Relaxed structures: TaWSe2Te2

Biaxial strain was applied to TaWSe2Te2 in the (0001) plane. Positive strain is tensile. Indices refer to the conventional cell of the ordered crystal (P-6m2). The atoms and the rest of the lattice relaxed, so that the only stress is the imposed one.

TaWSe2Te2 (P-6m2), relaxed in PBE+D3(BJ) (VASP):
{"group": "P-6m2", "cell": {"a": 3.394, "c": 13.508}, "sites": [["Se", "2h", "1/3", "2/3", 0.1219], ["Ta", "1d", "1/3", "2/3", 0.5], ["Te", "2g", 0, 0, 0.3537], ["W", "1a", 0, 0, 0]]}

TaWSe2Te2 (P-6m2), -0.75% biaxial strain in the (0001) plane, relaxed in PBE+D3(BJ) (VASP):
{"group": "P-6m2", "cell": {"a": 3.369, "c": 13.582}, "sites": [["Se", "2h", "1/3", "2/3", 0.1219], ["Ta", "1d", "1/3", "2/3", 0.5], ["Te", "2g", 0, 0, 0.353], ["W", "1a", 0, 0, 0]]}

TaWSe2Te2 (P-6m2), +0.75% biaxial strain in the (0001) plane, relaxed in PBE+D3(BJ) (VASP):
{"group": "P-6m2", "cell": {"a": 3.42, "c": 13.406}, "sites": [["Se", "2h", "1/3", "2/3", 0.1221], ["Ta", "1d", "1/3", "2/3", 0.5], ["Te", "2g", 0, 0, 0.3543], ["W", "1a", 0, 0, 0]]}

TaWSe2Te2 (P-6m2), +1.5% biaxial strain in the (0001) plane, relaxed in PBE+D3(BJ) (VASP):
{"group": "P-6m2", "cell": {"a": 3.446, "c": 13.317}, "sites": [["Se", "2h", "1/3", "2/3", 0.1223], ["Ta", "1d", "1/3", "2/3", 0.5], ["Te", "2g", 0, 0, 0.3549], ["W", "1a", 0, 0, 0]]}

TaWSe2Te2 (P-6m2), +1.5% biaxial strain in the (0001) plane, other dimensions held, relaxed in PBE+D3(BJ) (VASP):
{"group": "P-6m2", "cell": {"a": 3.446, "c": 13.508}, "sites": [["Se", "2h", "1/3", "2/3", 0.1207], ["Ta", "1d", "1/3", "2/3", 0.5], ["Te", "2g", 0, 0, 0.3564], ["W", "1a", 0, 0, 0]]}
